Monoclinic TiPtS2Se2 from first principles

The starting structure is that of PtSe2 (P-3m1), with 1/2 of the Se replaced by S and 1/2 of the Pt replaced by Ti in one ordered arrangement.

Structure relaxed by rev-vdW-DF2 in the program VASP. Also run on that structure: the hybrid HSE03 (VASP).

Computing times, on virtual CPUs of a shared Intel Xeon server
Method | k-points | One run
rev-vdW-DF2 (VASP) | 8×5×8 | 2 min on 1 CPU
HSE03 (VASP) | 4×3×4 | 4.4 min on 4 CPUs
One run is the wall time to compute the 6-atom cell from scratch, at fixed geometry with those k-points, plus any analysis of its bands, orbitals and charges, which differs between methods.

Spin-orbit coupling is left out of the properties listed below, though the crystal holds Pt. The formation energy's elemental references include the S8 molecule. For the thermal conductivity, force constants were fitted to randomly displaced supercells, with k-meshes of their own, for the phonons' Boltzmann equation with three-phonon, four-phonon and isotope scattering. The crystal is perfect, ordered and at its 0 K volume, and conduction by electrons is left out. With PBEsol, half of 51 measured crystals came within a fifth and nine in ten within a factor of 1.7, not counting the softest and most anharmonic, for which no value is given. In three layered crystals, PBE+D3 came within 35% along the layers and up to twice too high across them. A random alloy can conduct several times less than an ordered one. A learned potential lacks long-range dipole forces, and is typically 10 to 25% from DFT.

The crystal is monoclinic (Cm). Its primitive cell in POSCAR format:
TiPtS2Se2
1.0
0 3.5419 0
-3.0378 0 5.0325
6.7174 -1.7709 0.1255
S Ti Se Pt
2 1 2 1
Direct
0.1379 0.8216 0.2758
0.6075 0.289 0.2149
0.0034 0.9585 0.0067
0.3575 0.6807 0.715
0.8863 0.2159 0.7727
0.5074 0.5342 0.0148

At 0 K, rev-vdW-DF2 finds no imaginary vibration at the zone centre.

Property | rev-vdW-DF2 | HSE03
Band gap (eV) | 0.20 | 0.63
Formation energy (eV/atom) | −0.825 | n/a
Volume per atom (Å³) | 20.18 | n/a
Mean lattice thermal conductivity at 300 K (W/(m K)) | 10.5 | n/a